Relaxed structures: VCo6Ge6

Films of VCo6Ge6 with (10-11) faces were cut to different thicknesses. Each has the bulk's composition, and bare surfaces. Indices refer to the conventional cell of the ordered crystal (P6/mmm). The in-plane lattice was held at the bulk's, and all atoms relaxed.

VCo6Ge6 (P6/mmm), spin-polarized, relaxed in PBEsol:
{"group": "P6/mmm", "cell": {"a": 4.932, "c": 7.612}, "sites": [["Co", "6i", 0, 0.5, 0.2486], ["Ge", "2c", "1/3", "2/3", 0], ["Ge", "2d", "1/3", "2/3", 0.5], ["Ge", "2e", 0, 0, 0.3296], ["V", "1a", 0, 0, 0]]}

The (10-11) surface of VCo6Ge6 (P6/mmm), 3.7 Å film, spin-polarized, relaxed in PBEsol:
13
Lattice="4.9323 0 0 -2.4661 8.7289 0 0 0 15.4834" pbc="T T F"
Ge 2.466 3.475 5.604
Co 0 2.998 6.123
Ge 0 0.919 6.893
Co -1.268 4.617 7.264
Co 1.268 4.617 7.264
Ge 0 6.547 7.288
V 2.466 2.09 7.742
Ge 2.466 6.362 8.195
Co -1.199 8.292 8.22
Co 1.199 8.292 8.22
Ge 0 3.261 8.59
Co 0 1.182 9.361
Ge 2.466 0.705 9.879

The (10-11) surface of VCo6Ge6 (P6/mmm), 11.2 Å film, spin-polarized, relaxed in PBEsol:
39
Lattice="4.9323 0 0 -2.4661 8.7289 0 0 0 22.9336" pbc="T T F"
Ge 0 1.354 6.422
Ge 2.466 4.131 6.607
Co 0 3.653 6.802
Ge 0 6.086 6.884
Co -1.121 8.262 6.997
Co 1.121 8.262 6.997
V 2.466 1.998 7.878
Ge 2.466 6.753 8.142
Co 0 0.465 8.709
Co -1.223 4.781 8.66
Co 1.223 4.781 8.66
Ge 0 2.782 8.955
Ge 0 8.597 9.095
Ge 0 6.354 10.202
Ge 2.466 3.504 10.256
Co 1.233 1.509 10.545
Co 3.699 1.509 10.545
Co 2.466 5.869 10.471
Ge 2.466 8.192 10.833
V 0 4.18 11.467
Ge 2.466 0.169 12.1
Co -1.233 6.852 12.389
Co 1.233 6.852 12.389
Co 2.466 2.492 12.463
Ge 0 2.007 12.732
Ge 2.466 4.857 12.678
Ge 2.466 8.493 13.838
Ge 0 5.579 13.979
Co 0 7.896 14.225
Co 1.223 3.58 14.273
Co 3.709 3.58 14.273
Ge 2.466 1.608 14.792
V 2.466 6.363 15.055
Co 1.121 0.099 15.937
Co 3.811 0.099 15.937
Ge 0 2.275 16.049
Co 0 4.708 16.131
Ge 2.466 4.23 16.327
Ge 0 7.007 16.511
